Relaxed structures: PdBiSe

One point defect at a time was put into PdBiSe: Pd-on-Se antisite; H interstitial. The perfect cell has 24 atoms. Its lattice was held, and the atoms relaxed.

PdBiSe (P213), relaxed in r2SCAN:
{"group": "P2_13", "cell": {"a": 6.498}, "sites": [["Bi", "4a", 0.1281, 0.6281, 0.8719], ["Pd", "4a", 0.0107, 0.0107, 0.0107], ["Se", "4a", 0.1182, 0.8818, 0.3818]]}

A neutral Pd-on-Se antisite in PdBiSe (P213), 24-atom cell, relaxed in r2SCAN:
{"group": "R3", "cell": {"a": 9.189, "c": 22.509}, "sites": [["Bi", "3a", 0, 0, 0.201], ["Bi", "3a", 0, 0, 0.6874], ["Bi", "9b", 0.0005, 0.7518, 0.4348], ["Bi", "9b", 0.0119, 0.7518, 0.9374], ["Pd", "3a", 0, 0, 0.0042], ["Pd", "3a", 0, 0, 0.3207], ["Pd", "3a", 0, 0, 0.5033], ["Pd", "9b", 0.0042, 0.4916, 0.4969], ["Pd", "9b", 0.1516, 0.3351, 0.3303], ["Se", "3a", 0, 0, 0.8097], ["Se", "9b", 0.0045, 0.2501, 0.0622], ["Se", "9b", 0.0122, 0.2539, 0.563]]}

A neutral Pd-on-Se antisite in PdBiSe (P213), 24-atom cell, relaxed in PBEsol:
{"group": "R3", "cell": {"a": 9.084, "c": 22.251}, "sites": [["Bi", "3a", 0, 0, 0.2029], ["Bi", "3a", 0, 0, 0.6865], ["Bi", "9b", 0.004, 0.7544, 0.4342], ["Bi", "9b", 0.0183, 0.7533, 0.9381], ["Pd", "3a", 0, 0, 0.0053], ["Pd", "3a", 0, 0, 0.3255], ["Pd", "3a", 0, 0, 0.5047], ["Pd", "9b", 0.0064, 0.4892, 0.496], ["Pd", "9b", 0.1454, 0.3354, 0.3292], ["Se", "3a", 0, 0, 0.8109], ["Se", "9b", 0.0018, 0.2474, 0.062], ["Se", "9b", 0.0128, 0.2539, 0.562]]}

A neutral H interstitial in PdBiSe (P213), 24-atom cell, relaxed in r2SCAN:
{"group": "R3", "cell": {"a": 9.189, "c": 22.509}, "sites": [["Bi", "3a", 0, 0, 0.3169], ["Bi", "3a", 0, 0, 0.8151], ["Bi", "9b", 0.073, 0.673, 0.232], ["Bi", "9b", 0.087, 0.6725, 0.731], ["H", "3a", 0, 0, 0.5719], ["Pd", "3a", 0, 0, 0.5007], ["Pd", "3a", 0, 0, 0.9968], ["Pd", "9b", 0.152, 0.3398, 0.8363], ["Pd", "9b", 0.1604, 0.3398, 0.3379], ["Se", "3a", 0, 0, 0.1935], ["Se", "3a", 0, 0, 0.6923], ["Se", "9b", 0.0882, 0.4104, 0.6051], ["Se", "9b", 0.0921, 0.4147, 0.1049]]}

A neutral H interstitial in PdBiSe (P213), 24-atom cell, relaxed in PBEsol:
{"group": "R3", "cell": {"a": 9.084, "c": 22.251}, "sites": [["Bi", "3a", 0, 0, 0.3183], ["Bi", "3a", 0, 0, 0.8162], ["Bi", "9b", 0.0759, 0.6796, 0.2312], ["Bi", "9b", 0.0895, 0.6782, 0.7304], ["H", "3a", 0, 0, 0.5728], ["Pd", "3a", 0, 0, 0.4994], ["Pd", "3a", 0, 0, 0.9948], ["Pd", "9b", 0.1481, 0.3422, 0.8371], ["Pd", "9b", 0.1568, 0.3423, 0.3386], ["Se", "3a", 0, 0, 0.1926], ["Se", "3a", 0, 0, 0.6907], ["Se", "9b", 0.0886, 0.4107, 0.6053], ["Se", "9b", 0.093, 0.4159, 0.1051]]}
